Relaxed structures: Mg2Ag5Cu

One point defect at a time was put into Mg2Ag5Cu: Mg vacancy; Ag-on-Mg antisite; Mg interstitial. The perfect cell has 32 atoms. Its lattice was held, and the atoms relaxed.

Mg2Ag5Cu (Pbam), relaxed in r2SCAN:
{"group": "Pbam", "cell": {"a": 5.673, "b": 11.323, "c": 4.163}, "sites": [["Ag", "2d", 0, 0.5, 0.5], ["Ag", "4g", 0.2349, 0.1189, 0], ["Ag", "4h", 0.0123, 0.7557, 0.5], ["Cu", "2b", 0, 0, 0.5], ["Mg", "4g", 0.242, 0.3745, 0]]}

Mg2Ag5Cu (Pbam), relaxed in PBEsol:
{"group": "Pbam", "cell": {"a": 5.631, "b": 11.238, "c": 4.117}, "sites": [["Ag", "2d", 0, 0.5, 0.5], ["Ag", "4g", 0.2348, 0.1187, 0], ["Ag", "4h", 0.0123, 0.7553, 0.5], ["Cu", "2b", 0, 0, 0.5], ["Mg", "4g", 0.2412, 0.374, 0]]}

A neutral Mg vacancy in Mg2Ag5Cu (Pbam), 32-atom cell, relaxed in r2SCAN:
31
Lattice="-5.6733 0 -4.1626 5.6733 0 -4.1626 0 -11.3229 0" pbc="T T T"
Ag 2.795 -11.303 -6.254
Ag 2.667 -8.372 -6.298
Ag 0.084 -5.711 -6.276
Cu -2.747 -5.644 -6.3
Ag 0.112 -2.789 -6.258
Cu -0.029 0.001 -6.252
Ag -0.15 -8.549 -6.244
Ag -2.733 -2.891 -6.221
Ag 1.27 -9.971 -4.163
Ag -4.411 -9.927 -4.163
Mg -1.518 -9.887 -4.163
Mg 4.12 -9.881 -4.163
Mg 1.352 -7.092 -4.163
Ag -1.64 -6.959 -4.163
Ag 4.211 -7.02 -4.163
Ag -4.049 -4.513 -4.163
Ag 1.57 -4.324 -4.163
Mg -1.276 -4.244 -4.163
Mg 4.378 -4.225 -4.163
Mg -4.204 -1.436 -4.163
Mg 1.474 -1.425 -4.163
Ag -1.319 -1.335 -4.163
Ag 4.344 -1.329 -4.163
Ag 2.795 -11.303 -2.072
Ag -0.15 -8.549 -2.082
Ag -2.733 -2.891 -2.104
Ag 0.112 -2.789 -2.067
Cu -0.029 0.001 -2.073
Ag 2.667 -8.372 -2.027
Ag 0.084 -5.711 -2.049
Cu -2.747 -5.644 -2.025

A neutral Mg vacancy in Mg2Ag5Cu (Pbam), 32-atom cell, relaxed in PBEsol:
31
Lattice="-5.6309 0 -4.1171 5.6309 0 -4.1171 0 -11.2377 0" pbc="T T T"
Ag 2.777 -11.216 -6.185
Ag -0.143 -8.479 -6.178
Ag 2.651 -8.315 -6.229
Ag 0.081 -5.669 -6.209
Cu -2.738 -5.607 -6.223
Ag -2.714 -2.865 -6.157
Ag 0.109 -2.775 -6.189
Cu -0.026 0.001 -6.183
Ag -4.375 -9.852 -4.117
Ag 1.264 -9.896 -4.117
Mg -1.509 -9.802 -4.117
Mg 4.092 -9.799 -4.117
Mg 1.338 -7.044 -4.117
Ag 4.179 -6.968 -4.117
Ag -1.615 -6.91 -4.117
Ag -4.028 -4.462 -4.117
Ag 1.553 -4.292 -4.117
Mg -1.271 -4.21 -4.117
Mg 4.344 -4.197 -4.117
Mg -4.168 -1.429 -4.117
Mg 1.467 -1.419 -4.117
Ag -1.31 -1.324 -4.117
Ag 4.313 -1.32 -4.117
Ag -0.143 -8.479 -2.056
Ag -2.714 -2.865 -2.078
Cu -0.026 0.001 -2.051
Ag 2.777 -11.216 -2.049
Ag 2.651 -8.315 -2.005
Ag 0.081 -5.669 -2.026
Cu -2.738 -5.607 -2.011
Ag 0.109 -2.775 -2.045

A neutral Ag-on-Mg antisite in Mg2Ag5Cu (Pbam), 32-atom cell, relaxed in r2SCAN:
32
Lattice="-5.6733 0 -4.1626 5.6733 0 -4.1626 0 -11.3229 0" pbc="T T T"
Ag -0.06 -8.56 -6.246
Ag 2.78 -8.432 -6.243
Cu -2.845 -5.665 -6.234
Ag -0.008 -5.657 -6.244
Ag -2.773 -2.898 -6.243
Ag 0.062 -2.763 -6.245
Ag -2.835 -0.001 -6.242
Cu 0.002 0.001 -6.247
Ag -4.332 -9.977 -4.163
Ag 1.342 -9.976 -4.163
Mg -1.445 -9.908 -4.163
Mg 4.208 -9.904 -4.163
Ag -4.294 -7.074 -4.163
Mg 1.379 -7.079 -4.163
Ag -1.483 -7.016 -4.163
Ag 4.169 -7.009 -4.163
Ag -4.18 -4.293 -4.163
Ag 1.495 -4.314 -4.163
Mg -1.373 -4.247 -4.163
Mg 4.283 -4.244 -4.163
Mg -4.214 -1.415 -4.163
Ag -1.339 -1.35 -4.163
Mg 1.459 -1.418 -4.163
Ag 4.336 -1.347 -4.163
Ag -0.06 -8.56 -2.08
Ag 2.78 -8.432 -2.083
Cu -2.845 -5.665 -2.091
Ag -0.008 -5.657 -2.081
Ag -2.773 -2.898 -2.083
Ag 0.062 -2.763 -2.08
Ag -2.835 -0.001 -2.083
Cu 0.002 0.001 -2.079

A neutral Ag-on-Mg antisite in Mg2Ag5Cu (Pbam), 32-atom cell, relaxed in PBEsol:
32
Lattice="-5.6309 0 -4.1171 5.6309 0 -4.1171 0 -11.2377 0" pbc="T T T"
Cu 0.002 -11.236 -6.178
Ag -0.059 -8.488 -6.179
Ag 2.757 -8.372 -6.176
Cu -2.83 -5.628 -6.16
Ag -0.008 -5.617 -6.176
Ag -2.751 -2.872 -6.175
Ag 0.063 -2.748 -6.176
Ag -2.812 0 -6.174
Ag -4.3 -9.901 -4.117
Ag 1.33 -9.902 -4.117
Mg -1.441 -9.823 -4.117
Mg 4.174 -9.819 -4.117
Ag -4.265 -7.023 -4.117
Ag -1.475 -6.962 -4.117
Mg 1.365 -7.033 -4.117
Ag 4.139 -6.955 -4.117
Ag -4.149 -4.262 -4.117
Ag 1.486 -4.285 -4.117
Mg -1.36 -4.212 -4.117
Mg 4.257 -4.21 -4.117
Mg -4.177 -1.409 -4.117
Mg 1.454 -1.414 -4.117
Ag -1.327 -1.337 -4.117
Ag 4.306 -1.335 -4.117
Cu 0.002 -11.236 -2.056
Ag -0.059 -8.488 -2.055
Ag 2.757 -8.372 -2.058
Cu -2.83 -5.628 -2.074
Ag -0.008 -5.617 -2.058
Ag -2.751 -2.872 -2.059
Ag 0.063 -2.748 -2.058
Ag -2.812 0 -2.06
